Relaxed structures: KScZn2F8

In KScZn2F8, every Zn atom was replaced by Mg, Cd or Hg. Each began in the structure of KScZn2F8, and the atoms and the lattice relaxed within its symmetry.

KScZn2F8 (Cm), unstable to distortion according to a learned potential, relaxed in WC (SIESTA):
{"group": "Cm", "cell": {"a": 15.137, "b": 3.83, "c": 5.561, "beta": 91.51}, "sites": [["F", "2a", 0.0257, 0, 0.4867], ["F", "2a", 0.1213, 0.5, 0.2664], ["F", "2a", 0.1469, 0, 0.866], ["F", "2a", 0.2023, 0, 0.4608], ["F", "2a", 0.2792, 0.5, 0.8772], ["F", "2a", 0.3105, 0.5, 0.4337], ["F", "2a", 0.3992, 0, 0.6837], ["F", "2a", 0.4647, 0.5, 0.0196], ["K", "2a", 0.3488, 0, 0.1483], ["Sc", "2a", 0.1969, 0.5, 0.6074], ["Zn", "2a", 0.0839, 0, 0.1718], ["Zn", "2a", 0.4205, 0.5, 0.6775]]}

KScMg2F8 (Cm), unstable to distortion according to a learned potential, relaxed in WC (SIESTA):
{"group": "Cm", "cell": {"a": 14.836, "b": 3.822, "c": 5.532, "beta": 91.92}, "sites": [["F", "2a", 0.0177, 0, 0.4805], ["F", "2a", 0.1169, 0.5, 0.263], ["F", "2a", 0.1503, 0, 0.8646], ["F", "2a", 0.1974, 0, 0.4502], ["F", "2a", 0.2848, 0.5, 0.874], ["F", "2a", 0.308, 0.5, 0.4324], ["F", "2a", 0.4, 0, 0.6846], ["F", "2a", 0.4703, 0.5, 0.0107], ["K", "2a", 0.3584, 0, 0.1599], ["Mg", "2a", 0.0863, 0, 0.1826], ["Mg", "2a", 0.4155, 0.5, 0.6846], ["Sc", "2a", 0.1944, 0.5, 0.6119]]}

KScCd2F8 (Cm), relaxed in WC (SIESTA):
{"group": "Cm", "cell": {"a": 17.608, "b": 4.014, "c": 6.254, "beta": 100.88}, "sites": [["Cd", "2a", 0.0795, 0, 0.3519], ["Cd", "2a", 0.4304, 0.5, 0.7823], ["F", "2a", 0.041, 0, 0.9916], ["F", "2a", 0.1195, 0.5, 0.3545], ["F", "2a", 0.1882, 0, 0.6713], ["F", "2a", 0.2113, 0, 0.2348], ["F", "2a", 0.292, 0.5, 0.4398], ["F", "2a", 0.315, 0.5, 0.8458], ["F", "2a", 0.389, 0, 0.6454], ["F", "2a", 0.48, 0.5, 0.492], ["K", "2a", 0.1788, 0.5, 0.9683], ["Sc", "2a", 0.2753, 0, 0.5233]]}

KScHg2F8 (Cm), relaxed in WC (SIESTA):
{"group": "Cm", "cell": {"a": 18.118, "b": 4.053, "c": 6.921, "beta": 104.74}, "sites": [["F", "2a", 0.0698, 0, 0.9253], ["F", "2a", 0.0902, 0.5, 0.3033], ["F", "2a", 0.2031, 0, 0.7421], ["F", "2a", 0.205, 0, 0.2644], ["F", "2a", 0.2694, 0.5, 0.5496], ["F", "2a", 0.3706, 0, 0.625], ["F", "2a", 0.4199, 0.5, 0.9956], ["F", "2a", 0.4599, 0.5, 0.4279], ["Hg", "2a", 0.039, 0, 0.2248], ["Hg", "2a", 0.446, 0.5, 0.717], ["K", "2a", 0.1691, 0.5, 0.9843], ["Sc", "2a", 0.258, 0, 0.5419]]}

KScCd2F8 (Cm), held on the lattice of KScZn2F8, relaxed in PBE (GPAW):
{"group": "Cm", "cell": {"a": 15.832, "b": 3.861, "c": 5.649, "beta": 92.14}, "sites": [["Cd", "2a", 0.0843, 0, 0.1506], ["Cd", "2a", 0.4252, 0.5, 0.6697], ["F", "2a", 0.0424, 0, 0.5163], ["F", "2a", 0.1286, 0.5, 0.2782], ["F", "2a", 0.1573, 0, 0.8428], ["F", "2a", 0.2102, 0, 0.4526], ["F", "2a", 0.2744, 0.5, 0.8799], ["F", "2a", 0.3094, 0.5, 0.4168], ["F", "2a", 0.3782, 0, 0.6987], ["F", "2a", 0.4517, 0.5, 0.0611], ["K", "2a", 0.334, 0, 0.1362], ["Sc", "2a", 0.2044, 0.5, 0.5961]]}

KScCd2F8 (Cm), held on the lattice of KScZn2F8, relaxed in WC (SIESTA):
{"group": "Cm", "cell": {"a": 15.139, "b": 3.828, "c": 5.56, "beta": 91.51}, "sites": [["Cd", "2a", 0.0847, 0, 0.1514], ["Cd", "2a", 0.4235, 0.5, 0.6734], ["F", "2a", 0.0487, 0, 0.5345], ["F", "2a", 0.1286, 0.5, 0.2705], ["F", "2a", 0.1648, 0, 0.8457], ["F", "2a", 0.2088, 0, 0.4451], ["F", "2a", 0.2778, 0.5, 0.8781], ["F", "2a", 0.3084, 0.5, 0.4089], ["F", "2a", 0.3731, 0, 0.6867], ["F", "2a", 0.4481, 0.5, 0.0707], ["K", "2a", 0.332, 0, 0.1347], ["Sc", "2a", 0.2014, 0.5, 0.5994]]}
